Crystal record: Fe8PtNi3 (P-3m1)

The starting structure is that of Fe2Ni (P-3m1), with 1/4 of the Ni replaced by Pt in one ordered arrangement.

We optimised the atoms and lattice with plane-wave PBEsol in VASP, keeping the symmetry. For comparison we relaxed it with the machine-learned potential MACE-MPA-0.

Computing times, on virtual CPUs of a shared server
Method | k-points | One run
PBEsol (VASP) | 13×13×1 | 4.4 min on 4 CPUs
MACE-MPA-0 | n/a | under 1 s on 1 CPU
One run is the wall time to compute the 12-atom cell from scratch, at fixed geometry with those k-points, plus any analysis of its bands, orbitals and charges, which differs between methods.

A machine-learned potential finds that this structure, once disturbed, distorts and gains at least 18 meV per atom. The density of states is a broadened average over interpolated bands, and can be 20% or more from the value at the Fermi level itself. The spins were started parallel, and another order may lie lower. The k-mesh alone can make changes of about 3% in the density of states, so its trend here is hardly resolved.

The crystal is trigonal, P-3m1 (No. 164), with a = 2.544 Å, c = 24.824 Å. Its sites are Fe 2d (2/3, 1/3, 0.0803), 2d (1/3, 2/3, 0.1646), 2d (1/3, 2/3, 0.4098), 2d (2/3, 1/3, 0.3253); Ni 2c (0, 0, 0.2449), 1a (0, 0, 0); Pt 1b (0, 0, 1/2).

Property | PBEsol | MACE-MPA-0
Formation energy (eV/atom) | 0.087 | 0.065
Spin moment per atom (μB) | 1.91 | n/a
Volume per atom (Å³) | 11.59 | 12.34
Density of states within 0.4 eV of E_F (states/eV per atom) | 1.13 | n/a

It has no band gap in PBEsol, and the states at the Fermi level are mainly Fe d and Ni d.

At 0 K, MACE-MPA-0 finds almost no stiffness against one strain. In PBEsol it is unstable against its elements.